Relaxed structures: HfZrSi2O8

One point defect at a time was put into HfZrSi2O8: Si vacancy (site 1 of 2); Hf-on-Si antisite (site 2 of 2). The perfect cell has 36 atoms. Its lattice was held, and the atoms relaxed.

A neutral Hf-on-Si antisite (site 2 of 2) in HfZrSi2O8 (I-4m2), 36-atom cell, relaxed in PBEsol (Quantum ESPRESSO):
{"group": "I-4m2", "cell": {"a": 6.599, "c": 17.916}, "sites": [["Hf", "2a", 0, 0, 0], ["Hf", "2c", 0, 0.5, 0.25], ["Hf", "4f", 0, 0.5, 0.5903], ["O", "8i", 0, 0.1847, 0.6068], ["O", "8i", 0, 0.1864, 0.2742], ["O", "8i", 0, 0.201, 0.9267], ["O", "8i", 0, 0.3139, 0.8068], ["O", "8i", 0, 0.3158, 0.1441], ["O", "8i", 0, 0.3161, 0.4776], ["Si", "2d", 0, 0.5, 0.75], ["Si", "4e", 0, 0, 0.3339], ["Si", "4f", 0, 0.5, 0.0832], ["Zr", "2b", 0, 0, 0.5], ["Zr", "4e", 0, 0, 0.1713]]}
